Relaxed structures: HfTiO4

Films of HfTiO4 with (001) faces were cut to different thicknesses. Each has the bulk's composition, and bare surfaces. Indices refer to the conventional cell of the ordered crystal (P21). The in-plane lattice was held at the bulk's, and all atoms relaxed.

The (001) surface of HfTiO4 (P21), 5.0 Å film, relaxed in PBEsol (VASP):
12
Lattice="4.9353 0 0 0 5.0262 0 0 0 17.6116" pbc="T T F"
O 4.489 2.956 6.619
Hf 1.394 2.443 6.911
O 2.307 3.915 7.649
O 2.832 1.249 7.654
Ti 3.87 2.734 8.503
O 0.638 1.78 8.58
O 0.207 4.293 9.032
Ti 1.911 0.221 9.109
O 3.474 1.402 9.962
O 2.949 3.762 9.958
Hf 4.387 4.956 10.701
O 1.292 0.443 10.992

The (001) surface of HfTiO4 (P21), 10.1 Å film, relaxed in PBEsol (VASP):
24
Lattice="4.9353 0 0 0 5.0262 0 0 0 22.6553" pbc="T T F"
O 4.511 3.005 6.673
Hf 1.42 2.414 6.907
O 2.804 1.17 7.585
O 2.319 3.839 7.75
O 0.598 1.667 8.511
Ti 3.938 2.814 8.555
Ti 1.875 0.252 9.049
O 0.149 4.196 9.171
O 3.371 1.394 9.948
O 2.826 3.796 10.115
O 1.213 0.745 10.877
Hf 4.364 4.865 11.098
Hf 2.262 2.352 11.557
O 0.478 3.258 11.778
O 3.8 1.283 12.541
O 3.255 3.907 12.707
O 1.542 1.683 13.484
Ti 4.751 2.765 13.607
Ti 2.688 0.301 14.1
O 1.093 4.18 14.144
O 4.307 1.326 14.905
O 3.822 3.683 15.07
Hf 0.271 4.927 15.748
O 2.115 0.492 15.982

The (001) surface of HfTiO4 (P21), 15.1 Å film, relaxed in PBEsol (VASP):
36
Lattice="4.9353 0 0 0 5.0262 0 0 0 27.6991" pbc="T T F"
O 4.512 3 6.677
Hf 1.42 2.401 6.908
O 2.801 1.153 7.582
O 2.319 3.82 7.763
O 0.59 1.642 8.501
Ti 3.94 2.805 8.558
Ti 1.874 0.244 9.051
O 0.15 4.172 9.184
O 3.37 1.385 9.947
O 2.824 3.795 10.131
O 1.199 0.75 10.869
Hf 4.36 4.854 11.114
Hf 2.267 2.34 11.557
O 0.487 3.268 11.813
O 3.772 1.25 12.545
O 3.255 3.873 12.738
O 1.502 1.669 13.457
Ti 4.814 2.813 13.658
Ti 2.658 0.3 14.041
O 1.034 4.183 14.242
O 4.217 1.36 14.961
O 3.7 3.764 15.154
O 2.049 0.755 15.886
Hf 0.269 4.853 16.142
Hf 3.111 2.341 16.585
O 1.337 3.263 16.83
O 4.648 1.281 17.568
O 4.102 3.898 17.752
O 2.386 1.659 18.515
Ti 0.663 2.757 18.648
Ti 3.531 0.292 19.141
O 1.946 4.155 19.198
O 0.218 1.307 19.936
O 4.671 3.666 20.117
Hf 1.116 4.914 20.792
O 2.959 0.487 21.022
